Relaxed structures: Li2VO2

One point defect at a time was put into Li2VO2: Li vacancy; V vacancy; Li-on-V antisite. The perfect cell has 30 atoms. Its lattice was held, and the atoms relaxed.

Li2VO2 (C2/m), spin-polarized, relaxed in PBEsol (VASP):
{"group": "C2/m", "cell": {"a": 5.151, "b": 3.12, "c": 5.258, "beta": 90.58}, "sites": [["Li", "4i", 0.1721, 0.5, 0.1369], ["O", "4i", 0.1632, 0.5, 0.7402], ["V", "2c", 0, 0, 0.5]]}

A neutral Li vacancy in Li2VO2 (C2/m), 30-atom cell, spin-polarized, relaxed in PBEsol (VASP) (doubtful: the cells may differ in a second way, such as a distortion that only some of them made, so their differences needn't come from the stated change):
29
Lattice="3.1202 -5.1506 -0.0274 -1.5601 -2.6009 -5.2718 4.6803 2.5497 -5.2444" pbc="T T T"
O 4.668 -4.34 -9.22
O 3.13 -1.774 -9.058
V 3.137 0.265 -7.986
V 3.117 -5.064 -7.947
V 4.76 -2.766 -7.908
O 1.524 -0.872 -6.713
O 4.724 -0.853 -6.713
O 3.096 -3.485 -6.578
O 6.258 -3.421 -6.566
Li 3.136 -1.681 -6.128
Li 4.675 -4.307 -5.962
Li -0.171 -1.663 -5.935
Li 6.392 -1.63 -5.923
Li 4.685 0.842 -5.918
Li 1.562 -4.553 -5.8
Li 1.559 -0.912 -4.645
Li 4.684 -0.884 -4.595
Li 0.02 -3.504 -4.508
Li 3.097 -3.485 -4.524
Li 6.245 -3.505 -4.48
O 0.017 -1.751 -3.971
O 3.121 -1.725 -3.978
O 4.668 -4.353 -3.864
O 1.566 -4.302 -3.796
V 3.082 -5.353 -2.686
V 1.556 -2.409 -2.674
V 3.07 -0.188 -2.573
O 3.111 -3.435 -1.661
O 1.555 -0.858 -1.272

A neutral V vacancy in Li2VO2 (C2/m), 30-atom cell, spin-polarized, relaxed in PBEsol (VASP):
{"group": "P-1", "cell": {"a": 6.022, "b": 6.082, "c": 7.477, "alpha": 72.45, "beta": 87.94, "gamma": 76.3}, "sites": [["Li", "2i", 0.0729, 0.8155, 0.5895], ["Li", "2i", 0.1043, 0.5612, 0.1057], ["Li", "2i", 0.1373, 0.9704, 0.891], ["Li", "2i", 0.2158, 0.1142, 0.2192], ["Li", "2i", 0.3732, 0.4886, 0.8964], ["Li", "2i", 0.4735, 0.1839, 0.4053], ["O", "2i", 0.0343, 0.9003, 0.3285], ["O", "2i", 0.1453, 0.3854, 0.3573], ["O", "2i", 0.1869, 0.2556, 0.9509], ["O", "2i", 0.3367, 0.7155, 0.0579], ["O", "2i", 0.3543, 0.5978, 0.6367], ["O", "2i", 0.4793, 0.086, 0.6897], ["V", "1d", 0.5, 0, 0], ["V", "2i", 0.1754, 0.3476, 0.6367], ["V", "2i", 0.3359, 0.6431, 0.3538]]}

A neutral Li-on-V antisite in Li2VO2 (C2/m), 30-atom cell, spin-polarized, relaxed in PBEsol (VASP):
{"group": "P-1", "cell": {"a": 6.022, "b": 6.082, "c": 7.477, "alpha": 72.45, "beta": 87.94, "gamma": 76.3}, "sites": [["Li", "1a", 0, 0, 0], ["Li", "2i", 0.0552, 0.8038, 0.5684], ["Li", "2i", 0.1092, 0.5511, 0.0986], ["Li", "2i", 0.2094, 0.131, 0.2192], ["Li", "2i", 0.2689, 0.8778, 0.78], ["Li", "2i", 0.3854, 0.4718, 0.8976], ["Li", "2i", 0.4461, 0.1974, 0.4281], ["O", "2i", 0.0176, 0.9269, 0.3086], ["O", "2i", 0.1455, 0.3965, 0.3613], ["O", "2i", 0.1891, 0.2686, 0.9577], ["O", "2i", 0.3242, 0.7273, 0.0369], ["O", "2i", 0.3529, 0.6071, 0.6347], ["O", "2i", 0.4841, 0.0626, 0.698], ["V", "1d", 0.5, 0, 0], ["V", "2i", 0.1718, 0.3398, 0.659], ["V", "2i", 0.3314, 0.6663, 0.3345]]}
